Relaxed structures: Ni6MgAlC2

Biaxial strain was applied to Ni6MgAlC2 in the (001) plane. Positive strain is tensile. The atoms and the rest of the lattice relaxed, so that the only stress is the imposed one.

Ni6MgAlC2 (P4/mmm), -1.5% biaxial strain in the (001) plane, relaxed in PBE (VASP):
{"group": "P4/mmm", "cell": {"a": 3.735, "c": 7.694}, "sites": [["Al", "1a", 0, 0, 0], ["C", "2h", 0.5, 0.5, 0.2558], ["Mg", "1b", 0, 0, 0.5], ["Ni", "1c", 0.5, 0.5, 0], ["Ni", "1d", 0.5, 0.5, 0.5], ["Ni", "4i", 0, 0.5, 0.2301]]}

Ni6MgAlC2 (P4/mmm), +1.5% biaxial strain in the (001) plane, relaxed in PBE (VASP):
{"group": "P4/mmm", "cell": {"a": 3.849, "c": 7.538}, "sites": [["Al", "1a", 0, 0, 0], ["C", "2h", 0.5, 0.5, 0.2534], ["Mg", "1b", 0, 0, 0.5], ["Ni", "1c", 0.5, 0.5, 0], ["Ni", "1d", 0.5, 0.5, 0.5], ["Ni", "4i", 0, 0.5, 0.2301]]}

Ni6MgAlC2 (P4/mmm), +3% biaxial strain in the (001) plane, relaxed in PBE (VASP):
{"group": "P4/mmm", "cell": {"a": 3.906, "c": 7.471}, "sites": [["Al", "1a", 0, 0, 0], ["C", "2h", 0.5, 0.5, 0.2527], ["Mg", "1b", 0, 0, 0.5], ["Ni", "1c", 0.5, 0.5, 0], ["Ni", "1d", 0.5, 0.5, 0.5], ["Ni", "4i", 0, 0.5, 0.2294]]}

Ni6MgAlC2 (P4/mmm), +3% biaxial strain in the (001) plane, other dimensions held, relaxed in PBE (VASP):
{"group": "P4/mmm", "cell": {"a": 3.906, "c": 7.611}, "sites": [["Al", "1a", 0, 0, 0], ["C", "2h", 0.5, 0.5, 0.253], ["Mg", "1b", 0, 0, 0.5], ["Ni", "1c", 0.5, 0.5, 0], ["Ni", "1d", 0.5, 0.5, 0.5], ["Ni", "4i", 0, 0.5, 0.2287]]}
